Relaxed structures: Ta2RhAuCo2Cd2

Biaxial strain was applied to Ta2RhAuCo2Cd2 in the (110) plane. Positive strain is tensile. The atoms and the rest of the lattice relaxed, so that the only stress is the imposed one.

Ta2RhAuCo2Cd2 (P-4m2), spin-polarized, relaxed in PBEsol (VASP):
{"group": "P-4m2", "cell": {"a": 4.117, "c": 14.365}, "sites": [["Au", "2g", 0, 0.5, 0.6287], ["Cd", "1a", 0, 0, 0], ["Cd", "1d", 0, 0, 0.5], ["Cd", "2f", 0.5, 0.5, 0.2457], ["Co", "2g", 0, 0.5, 0.3726], ["Co", "2g", 0, 0.5, 0.877], ["Rh", "2g", 0, 0.5, 0.1224], ["Ta", "1b", 0.5, 0.5, 0], ["Ta", "1c", 0.5, 0.5, 0.5], ["Ta", "2e", 0, 0, 0.2373]]}

Ta2RhAuCo2Cd2 (P-4m2), +1% biaxial strain in the (110) plane, spin-polarized, relaxed in PBEsol (VASP):
{"group": "C222", "cell": {"a": 5.77, "b": 5.88, "c": 14.509}, "sites": [["Au", "4k", 0.25, 0.25, 0.1289], ["Cd", "2a", 0, 0, 0], ["Cd", "2d", 0, 0, 0.5], ["Cd", "4j", 0, 0.5, 0.2543], ["Co", "4k", 0.25, 0.25, 0.3768], ["Co", "4k", 0.25, 0.25, 0.873], ["Rh", "4k", 0.25, 0.25, 0.6223], ["Ta", "2b", 0, 0.5, 0], ["Ta", "2c", 0, 0.5, 0.5], ["Ta", "4i", 0, 0, 0.2634]]}

Ta2RhAuCo2Cd2 (P-4m2), +2% biaxial strain in the (110) plane, spin-polarized, relaxed in PBEsol (VASP):
{"group": "C222", "cell": {"a": 5.724, "b": 5.938, "c": 14.653}, "sites": [["Au", "4k", 0.25, 0.25, 0.1291], ["Cd", "2a", 0, 0, 0], ["Cd", "2d", 0, 0, 0.5], ["Cd", "4j", 0, 0.5, 0.2543], ["Co", "4k", 0.25, 0.25, 0.3765], ["Co", "4k", 0.25, 0.25, 0.8736], ["Rh", "4k", 0.25, 0.25, 0.6222], ["Ta", "2b", 0, 0.5, 0], ["Ta", "2c", 0, 0.5, 0.5], ["Ta", "4i", 0, 0, 0.2642]]}

Ta2RhAuCo2Cd2 (P-4m2), +3% biaxial strain in the (110) plane, spin-polarized, relaxed in PBEsol (VASP):
{"group": "C222", "cell": {"a": 5.682, "b": 5.996, "c": 14.796}, "sites": [["Au", "4k", 0.25, 0.25, 0.1294], ["Cd", "2a", 0, 0, 0], ["Cd", "2d", 0, 0, 0.5], ["Cd", "4j", 0, 0.5, 0.2543], ["Co", "4k", 0.25, 0.25, 0.3763], ["Co", "4k", 0.25, 0.25, 0.8745], ["Rh", "4k", 0.25, 0.25, 0.6221], ["Ta", "2b", 0, 0.5, 0], ["Ta", "2c", 0, 0.5, 0.5], ["Ta", "4i", 0, 0, 0.2653]]}

Ta2RhAuCo2Cd2 (P-4m2), +3% biaxial strain in the (110) plane, other dimensions held, spin-polarized, relaxed in PBEsol (VASP):
{"group": "C222", "cell": {"a": 5.822, "b": 5.996, "c": 14.796}, "sites": [["Au", "4k", 0.25, 0.25, 0.1292], ["Cd", "2a", 0, 0, 0], ["Cd", "2d", 0, 0, 0.5], ["Cd", "4j", 0, 0.5, 0.2543], ["Co", "4k", 0.25, 0.25, 0.3766], ["Co", "4k", 0.25, 0.25, 0.8738], ["Rh", "4k", 0.25, 0.25, 0.6221], ["Ta", "2b", 0, 0.5, 0], ["Ta", "2c", 0, 0.5, 0.5], ["Ta", "4i", 0, 0, 0.2656]]}
